Relaxed structures: MgBr2

In a sheet of MgBr2, every Br atom was replaced by Cl or I. Each began in the structure of MgBr2, and the atoms and the in-plane lattice relaxed within its symmetry.

A sheet of MgCl2, held on the lattice of MgBr2, relaxed in PBEsol (GPAW):
3
Lattice="3.8148 0 0 -1.9074 3.3037 0 0 0 16.0201" pbc="T T F"
Cl 0 2.202 6.714
Mg 0 0 8.01
Cl 1.907 1.101 9.306
